SrScB2C2 (P-3m1)

SrScB2C2 was derived from SrHfB2C2 (P-3m1; itself made from LuBC by substitution) by replacing Hf by Sc.

Method
The geometry is from r2SCAN (VASP, 520 eV cutoff) under symmetry constraints. Values from PBEsol (GPAW) and the machine-learned potential PET-OMat-S follow a separate relaxation.

Computing times, on virtual CPUs of a shared Intel Xeon server
Method | k-points | One run
r2SCAN (VASP) | 16×16×5 | not given
PBEsol (GPAW) | 16×16×5 | 81 s on 2 CPUs
LAK (VASP) | 16×16×5 | not given
PET-OMat-S | n/a | under 1 s on 1 CPU
One run is the wall time to compute the 6-atom cell from scratch, at fixed geometry with those k-points, plus any analysis of its bands, orbitals and charges, which differs between methods.

The formation energy's elemental references include diamond-cubic C. The density of states is a broadened average over interpolated bands, and can be 20% or more from the value at the Fermi level itself.

Properties
Property | Method and value
Formation energy (eV/atom) | r2SCAN gives −0.280, PBEsol gives −0.295, PET-OMat-S gives −0.216
Volume per atom (Å³) | r2SCAN gives 10.32, PBEsol gives 10.07, PET-OMat-S gives 10.35
Bulk modulus (GPa) | PET-OMat-S gives 174
Density of states at E_F (states/eV per atom) | r2SCAN gives 0.24, PBEsol gives 0.25

It has no band gap in r2SCAN, and the states at the Fermi level are mainly Sc d and Sr d.

Stability
At 0 K, PET-OMat-S finds no imaginary vibration in a supercell of 24 atoms.

Structure
The crystal is trigonal (P-3m1). Its primitive cell in extended XYZ format, in Å:
6
Lattice="2.9607 0 0 -1.4804 2.5641 0 0 0 8.158" pbc="T T T"
B 1.48 0.855 1.819
B 0 1.709 6.339
C 1.48 0.855 6.347
C 0 1.709 1.811
Sr 0 0 4.079
Sc 0 0 0